Orthorhombic V6CrOs5 from first principles

V6CrOs5 was built from V6CrRu5 (Immm) by replacing Ru by Os.

r2SCAN: meta-GGA DFT, gave the structure
HSE06: hybrid DFT, relaxed for itself
PBEsol: plane-wave DFT, relaxed for itself
PET-OMat-S: machine-learned potential, relaxed for itself

Computing times, on virtual CPUs of a shared AMD EPYC server
Method | k-points | One run
r2SCAN | 7×7×7 | 1.7 min on 1 CPU
PBEsol | 7×7×7 | 79 s on 2 CPUs
r2SCAN+rVV10 | 7×7×7 | 75 s on 1 CPU
HSE06 | 7×7×7 | 77 s on 12 CPUs
PET-OMat-S | n/a | under 1 s on 1 CPU
PBEsol+DMFT (w2dynamics) | 8×8×8 | not given
One run is the wall time to compute the 12-atom cell from scratch, at fixed geometry with those k-points, plus any analysis of its bands, orbitals and charges, which differs between methods. DMFT's k-points and times are for primitive cells, which can have fewer atoms, and one run covers its bands and all the iterations of its loop.

The properties listed below are for a state with no moment on Cr. HSE06 tends to make a metal's bands too wide and its moments too large, so a GGA is often nearer to measurement. The density of states is a broadened average over interpolated bands, and can be 20% or more from the value at the Fermi level itself.

data_V6CrOs5
_symmetry_space_group_name_H-M 'Immm'
_symmetry_Int_Tables_number 71
_cell_length_a 4.215
_cell_length_b 5.98
_cell_length_c 12.666
_cell_angle_alpha 90
_cell_angle_beta 90
_cell_angle_gamma 90
loop_
_atom_site_label
_atom_site_fract_x
_atom_site_fract_y
_atom_site_fract_z
V1 0 0.2403 0
V2 0 0.256 0.3379
Cr1 0.5 0 0
Os1 0 0 0.5
Os2 0 0 0.1688
Os3 0 0.5 0.1665

Property | r2SCAN | HSE06 | PBEsol | PET-OMat-S
Formation energy (eV/atom) | −0.325 | −0.318 | −0.266 | −0.281
Volume per atom (Å³) | 13.30 | 13.12 | 13.10 | 13.55
Bulk modulus (GPa) | 301 | n/a | 305 | 270
Density of states within 0.4 eV of E_F (states/eV per atom) | 0.99 | 0.79 | 1.02 | n/a
Shear modulus (GPa) | 142 | n/a | 139 | 120
Debye temperature from elasticity (K) | 453 | n/a | 447 | 419

It has no band gap in r2SCAN, and the states at the Fermi level are mainly V d. It has none in HSE06 either. Dynamical mean-field theory (PBEsol+DMFT in w2dynamics; U = 4.5 eV and J = 0.7 eV on Cr d; U = 4.9 eV and J = 0.64 eV on V d) describes the paramagnet at 600 K. Such results depend on U and J. The paramagnet is a Fermi liquid. It has a mass enhancement of 1.2 and no large unscreened d moment.

At 0 K, PBEsol finds no imaginary vibration at the zone centre.